Relaxed structures: Nb6Mn3O11

One point defect at a time was put into Nb6Mn3O11: Mn vacancy (6-fold site); Nb vacancy; Ar interstitial. The perfect cell has 40 atoms. Its lattice was held, and the atoms relaxed.

A neutral Mn vacancy (6-fold site) in Nb6Mn3O11 (P-3m1), 40-atom cell, spin-polarized, not the ground state, relaxed in r2SCAN:
{"group": "P-3m1", "cell": {"a": 6.08, "c": 15.256}, "sites": [["Mn", "1b", 0, 0, 0.5], ["Mn", "2d", "1/3", "2/3", 0.0358], ["Mn", "2d", "1/3", "2/3", 0.535], ["Nb", "6i", 0.1536, 0.3072, 0.8297], ["Nb", "6i", 0.1551, 0.3103, 0.3232], ["O", "2d", "1/3", "2/3", 0.4019], ["O", "2d", "1/3", "2/3", 0.904], ["O", "6i", 0.0016, 0.5008, 0.749], ["O", "6i", 0.1565, 0.3131, 0.5922], ["O", "6i", 0.1639, 0.3279, 0.0976]]}

A neutral Mn vacancy (6-fold site) in Nb6Mn3O11 (P-3m1), 40-atom cell, spin-polarized, not the ground state, relaxed in PBEsol:
{"group": "P-3m1", "cell": {"a": 6.037, "c": 15.136}, "sites": [["Mn", "1b", 0, 0, 0.5], ["Mn", "2d", "1/3", "2/3", 0.037], ["Mn", "2d", "1/3", "2/3", 0.5346], ["Nb", "6i", 0.1548, 0.3095, 0.8298], ["Nb", "6i", 0.1559, 0.3118, 0.3238], ["O", "2d", "1/3", "2/3", 0.4038], ["O", "2d", "1/3", "2/3", 0.9069], ["O", "6i", 0.0016, 0.5008, 0.749], ["O", "6i", 0.1573, 0.3147, 0.5914], ["O", "6i", 0.1647, 0.3294, 0.0971]]}

A neutral Nb vacancy in Nb6Mn3O11 (P-3m1), 40-atom cell, spin-polarized, not the ground state, relaxed in r2SCAN:
39
Lattice="6.0804 0 0 -3.0402 5.2658 0 0 0 15.2564" pbc="T T T"
Mn -2.981 5.232 0.019
Mn 0.07 3.47 0.55
O 0.107 1.601 1.43
O 1.707 4.373 1.43
O 3.045 1.753 1.518
O -1.545 4.403 1.455
Nb 1.492 0.776 2.748
Nb 4.743 0.772 2.721
Nb 3.114 3.585 2.748
O 3.088 0.031 3.743
O 4.557 2.576 3.743
O 1.547 2.617 3.876
Nb -0.101 1.814 5.063
Nb 1.418 4.446 5.063
O -0.171 3.609 6.076
O 4.544 0.887 6.25
O 1.212 1.065 6.211
O 2.724 3.684 6.211
Mn 2.925 1.822 7.044
Mn -2.931 5.203 7.541
Mn 0.025 3.496 8.112
O 0.021 1.639 9.002
O -1.583 4.425 9.003
O 1.632 4.428 9.002
O 3.046 1.752 9.079
Nb 1.426 0.804 10.282
Nb 4.694 0.8 10.269
Nb 3.057 3.629 10.282
O -1.499 2.62 11.428
O 1.54 2.622 11.43
O 0.022 5.254 11.428
Nb 0.02 1.611 12.57
Nb -1.608 4.439 12.567
Nb 1.655 4.443 12.57
O 0.027 3.495 13.777
O 1.458 0.812 13.852
O 4.679 0.809 13.862
O 3.066 3.597 13.852
Mn 3.069 1.739 14.733

A neutral Nb vacancy in Nb6Mn3O11 (P-3m1), 40-atom cell, spin-polarized, not the ground state, relaxed in PBEsol:
39
Lattice="6.0373 0 0 -3.0186 5.2285 0 0 0 15.1358" pbc="T T T"
Mn -2.961 5.195 0.02
Mn 0.056 3.454 0.538
O 0.088 1.605 1.407
O 1.673 4.35 1.407
O -1.532 4.37 1.445
O 2.992 1.758 1.468
Nb 1.501 0.797 2.709
Nb 4.683 0.782 2.68
Nb 3.079 3.53 2.709
O 3.032 0.023 3.745
O 4.515 2.591 3.745
O 1.532 2.601 3.858
Nb -0.087 1.831 5.023
Nb 1.389 4.388 5.023
O -0.188 3.594 6.089
O 4.509 0.882 6.165
O 1.216 1.071 6.202
O 2.699 3.64 6.202
Mn 2.922 1.799 6.982
Mn -2.876 5.146 7.466
Mn 0.042 3.461 8.051
O 0.025 1.629 8.925
O -1.555 4.383 8.93
O 1.62 4.393 8.925
O 3.035 1.734 8.981
Nb 1.431 0.798 10.191
Nb 4.659 0.796 10.177
Nb 3.043 3.59 10.191
O -1.481 2.599 11.337
O 1.533 2.6 11.337
O 0.027 5.212 11.337
Nb 0.026 1.606 12.475
Nb -1.585 4.4 12.474
Nb 1.641 4.403 12.475
O 1.459 0.808 13.748
O 0.031 3.468 13.688
O 3.048 3.561 13.748
O 4.64 0.807 13.753
Mn 3.052 1.724 14.6

A neutral Ar interstitial in Nb6Mn3O11 (P-3m1), 40-atom cell, spin-polarized, not the ground state, relaxed in r2SCAN:
{"group": "C2/m", "cell": {"a": 10.532, "b": 6.08, "c": 15.256, "beta": 90.0}, "sites": [["Ar", "2d", 0, 0.5, 0.5], ["Mn", "2a", 0, 0, 0], ["Mn", "2c", 0, 0, 0.5], ["Mn", "4f", 0.25, 0.25, 0.5], ["Mn", "4i", 0.1678, 0.5, 0.034], ["Nb", "4i", 0.1541, 0, 0.6842], ["Nb", "4i", 0.1543, 0, 0.1744], ["Nb", "8j", 0.0754, 0.2319, 0.3222], ["Nb", "8j", 0.076, 0.2334, 0.8285], ["O", "4i", 0.0016, 0.5, 0.2486], ["O", "4i", 0.1561, 0, 0.9108], ["O", "4i", 0.1573, 0, 0.4133], ["O", "4i", 0.1683, 0.5, 0.9033], ["O", "4i", 0.1867, 0.5, 0.3994], ["O", "8j", 0.0798, 0.2362, 0.0896], ["O", "8j", 0.0854, 0.2146, 0.5988], ["O", "8j", 0.2486, 0.2464, 0.2455]]}

A neutral Ar interstitial in Nb6Mn3O11 (P-3m1), 40-atom cell, spin-polarized, not the ground state, relaxed in PBEsol:
{"group": "C2/m", "cell": {"a": 10.457, "b": 6.037, "c": 15.136, "beta": 90.0}, "sites": [["Ar", "2d", 0, 0.5, 0.5], ["Mn", "2a", 0, 0, 0], ["Mn", "2c", 0, 0, 0.5], ["Mn", "4f", 0.25, 0.25, 0.5], ["Mn", "4i", 0.1677, 0.5, 0.0339], ["Nb", "4i", 0.1541, 0, 0.1736], ["Nb", "4i", 0.1551, 0, 0.6848], ["Nb", "8j", 0.0754, 0.2333, 0.3227], ["Nb", "8j", 0.0768, 0.2351, 0.8294], ["O", "4i", 0.0012, 0.5, 0.248], ["O", "4i", 0.1573, 0, 0.9121], ["O", "4i", 0.1576, 0, 0.4122], ["O", "4i", 0.1693, 0.5, 0.9047], ["O", "4i", 0.1857, 0.5, 0.3991], ["O", "8j", 0.0801, 0.2382, 0.0888], ["O", "8j", 0.0863, 0.2155, 0.5987], ["O", "8j", 0.2483, 0.246, 0.2449]]}
